Relaxed structures: Ca4PdIn

Films of Ca4PdIn were cut with (001), (010), (100) or (110) faces. Each has the bulk's composition, and bare surfaces. Indices refer to the conventional cell of the ordered crystal (C2/c). The in-plane lattice was held at the bulk's, and all atoms relaxed.

The (010) surface of Ca4PdIn (C2/c), 13.8 Å film, relaxed in r2SCAN:
24
Lattice="9.0862 -0.0021 0 -1.8918 5.7488 0 0 0 24.6455" pbc="T T F"
Ca 4.689 3.25 6.425
Ca 1.559 5.371 6.425
In -1.419 4.312 7.204
Ca 6.951 0.834 7.846
Ca 1.189 2.039 7.846
Pd 4.07 1.436 8.719
Pd 3.124 4.311 8.746
Ca 5.973 3.687 9.893
Ca 0.276 4.934 9.893
In -0.473 1.437 10.719
Ca 5.49 0.309 11.19
Ca 2.651 2.564 11.19
Ca 0.947 0.31 13.455
Ca 7.194 2.563 13.455
In 4.07 1.436 13.927
Ca 1.43 3.688 14.752
Ca 4.819 4.933 14.752
Pd -0.473 1.437 15.927
Pd -1.419 4.312 15.9
Ca 2.408 0.835 16.799
Ca 5.732 2.038 16.799
In 3.124 4.311 17.441
Ca 0.146 3.251 18.221
Ca 6.103 5.37 18.221

The (010) surface of Ca4PdIn (C2/c), 13.8 Å film, relaxed in PBEsol:
24
Lattice="9.0033 0 0 -1.8733 5.6629 0 0 0 24.6455" pbc="T T F"
Ca 4.637 3.2 6.498
Ca 1.556 5.294 6.498
In -1.405 4.247 7.284
Ca 6.877 0.82 7.903
Ca 1.19 2.011 7.903
Pd 4.033 1.416 8.766
Pd 3.097 4.247 8.784
Ca 5.906 3.632 9.932
Ca 0.287 4.862 9.932
In -0.468 1.416 10.723
Ca 5.437 0.304 11.211
Ca 2.63 2.527 11.211
Ca 0.935 0.304 13.434
Ca 7.132 2.527 13.434
In 4.033 1.416 13.922
Ca 1.405 3.632 14.713
Ca 4.789 4.862 14.713
Pd -0.468 1.416 15.88
Pd -1.405 4.247 15.862
Ca 2.375 0.82 16.742
Ca 5.691 2.011 16.742
In 3.097 4.247 17.362
Ca 0.135 3.2 18.148
Ca 6.058 5.294 18.148

The (100) surface of Ca4PdIn (C2/c), 8.5 Å film, relaxed in r2SCAN:
24
Lattice="14.0006 0 0 0 6.0521 0 0 0 20.8153" pbc="T T F"
Ca 8.937 1.944 6.782
Ca 5.063 4.97 6.782
Ca 1.246 2.135 6.899
Ca 12.755 5.161 6.899
Pd 7.007 0.395 8.261
In 11.954 2.18 8.315
Pd 6.993 3.421 8.261
In 2.046 5.206 8.315
Ca 4.506 1.905 9.036
Ca 9.495 4.931 9.036
Ca 0.949 2.421 10.296
Ca 13.052 5.447 10.296
Ca 7.949 1.882 10.52
Ca 6.052 4.908 10.52
Ca 11.506 2.398 11.779
Ca 2.494 5.424 11.779
In 4.954 2.123 12.501
In 9.046 5.15 12.501
Pd 13.993 0.883 12.554
Pd 0.007 3.909 12.554
Ca 8.246 2.169 13.916
Ca 5.755 5.195 13.916
Ca 1.937 2.359 14.034
Ca 12.063 5.385 14.034

The (100) surface of Ca4PdIn (C2/c), 8.5 Å film, relaxed in PBEsol:
24
Lattice="13.8129 0 0 0 5.9647 0 0 0 20.8153" pbc="T T F"
Ca 8.87 1.914 6.824
Ca 4.943 4.897 6.824
Ca 1.224 2.129 6.943
Ca 12.589 5.111 6.943
Pd 6.913 0.392 8.254
Pd 6.9 3.375 8.254
In 11.818 2.167 8.369
In 1.995 5.149 8.369
Ca 4.436 1.879 9.04
Ca 9.377 4.861 9.04
Ca 0.958 2.374 10.316
Ca 12.855 5.357 10.316
Ca 7.865 1.867 10.499
Ca 5.948 4.849 10.499
Ca 11.343 2.362 11.775
Ca 2.47 5.345 11.775
In 4.912 2.074 12.447
In 8.901 5.057 12.447
Pd 13.807 0.867 12.561
Pd 0.006 3.849 12.561
Ca 8.131 2.112 13.872
Ca 5.682 5.095 13.872
Ca 1.963 2.327 13.991
Ca 11.85 5.309 13.991

The (110) surface of Ca4PdIn (C2/c), 14.5 Å film, relaxed in r2SCAN:
24
Lattice="6.0521 -0.0049 0 -1.5983 8.2247 0 0 0 25.6338" pbc="T T F"
Ca -0.179 3.97 6.587
In 5.88 0.766 6.8
Ca 2.837 6.174 6.903
Ca 2.877 2.07 7.479
Ca -0.204 7.023 8.796
Pd 1.43 4.527 8.991
Pd 4.269 4.48 9.023
Ca -0.155 2.034 9.706
Ca 2.801 6.759 10.676
Ca 2.856 3.066 11.257
In 1.418 0.151 11.908
Ca -0.228 5.06 11.873
In 2.724 5.285 13.725
Ca 4.37 0.375 13.76
Ca 1.286 2.369 14.376
Ca -0.257 6.901 14.958
Ca 4.298 3.402 15.927
Pd 2.712 0.909 16.643
Pd -0.127 0.956 16.611
Ca 2.748 6.638 16.838
Ca 1.265 3.366 18.155
Ca -0.293 7.486 18.731
In 4.314 4.665 18.834
Ca 4.321 1.466 19.047

The (110) surface of Ca4PdIn (C2/c), 14.5 Å film, relaxed in PBEsol:
24
Lattice="5.9647 0 0 -1.5686 8.1219 0 0 0 25.6338" pbc="T T F"
Ca -0.163 3.96 6.644
In -0.139 0.783 6.826
Ca 2.809 6.111 6.998
Ca 2.85 2.09 7.562
Ca -0.176 6.969 8.837
Pd 1.4 4.478 9.05
Pd 4.24 4.448 9.068
Ca -0.149 2.001 9.729
Ca 2.783 6.685 10.707
Ca 2.828 3.018 11.273
In 1.387 0.14 11.926
Ca -0.205 4.978 11.862
In 2.699 5.232 13.708
Ca 4.291 0.394 13.772
Ca 1.258 2.354 14.361
Ca -0.265 6.808 14.927
Ca 4.235 3.371 15.905
Pd -0.153 0.924 16.566
Pd 2.687 0.894 16.584
Ca 2.694 6.525 16.797
Ca 1.237 3.282 18.072
Ca -0.291 7.383 18.636
In 4.225 4.589 18.808
Ca 4.249 1.412 18.99
